Crystal record: SrZnInGe2 (Imm2)

This crystal was derived from SrZnInGa2 (Imm2) by replacing Ga by Ge.

Method
Our DFT code relaxed the cell in r2SCAN, with our DFT code's soft PAW datasets, plane waves to 500 eV, Gaussian smearing of 0.1 eV. A copy was also relaxed with the hybrid HSE06 (our DFT code).

Computing times, on virtual CPUs of a shared AMD EPYC server
Method | k-points | One run
r2SCAN (our DFT code) | 8×8×8 | 74 s on 1 CPU
rSCAN (GPAW) | 8×8×8 | not given
HISS (our DFT code) | 7×7×7 | 62 s on 4 CPUs
HSE06 (our DFT code) | 7×7×7 | 60 s on 4 CPUs
One run is the wall time to compute the 5-atom cell from scratch, at fixed geometry with those k-points, plus any analysis of its bands, orbitals and charges, which differs between methods.

The plasma energy is the unscreened one, from the bands' slopes on the Fermi surface, which was sampled on a fine grid of its own, and not on the k-mesh. It is not the plasmon's energy, which is shifted by transitions between bands. Among metals that have been measured, Drude fits to optical data mostly come within 10% of such values for simple and noble metals. They are up to about 40% lower for transition metals and their compounds, and lower still for strongly correlated ones. The mean over directions is a root mean square. The resistivity is only the part that phonons cause in a perfect, ordered crystal, by the Boltzmann equation with harmonic phonons and no thermal expansion. In tests, half of 74 compounds measured 1.1 to 2 times r2SCAN's value, or 1.2 to 2.1 times PBEsol's, in part from their defects. A quarter measured more, carbides often several times as much, and a few about a third less than was computed. The mean over directions is the inverse of the mean conductivity, and is near a polycrystal's value. HSE06 tends to make a metal's bands too wide and its moments too large, so a GGA is often nearer to measurement.

Properties
Formation energy (eV/atom): r2SCAN gives −0.319, HSE06 gives −0.274
Volume per atom (Å³): r2SCAN gives 23.01, HSE06 gives 23.26
Resistivity from phonons at 300 K (mean over directions), in μΩ cm: r2SCAN gives 22.2
Drude plasma energy (mean over directions), in eV: r2SCAN gives 5.12

It has no band gap in r2SCAN. It has none in HISS or HSE06 either.

Stability
At 0 K, r2SCAN finds no imaginary vibration in a supercell of 135 atoms.

Structure
Orthorhombic, Imm2 (No. 44), with a = 4.352 Å, b = 4.962 Å, c = 10.655 Å
Zn 2a (0, 0, 0.3745)
Ge 2a (0, 0, 0.6080), 2b (1/2, 0, 0.2404)
Sr 2a (0, 0, 0.0124)
In 2b (0, 1/2, 0.2632)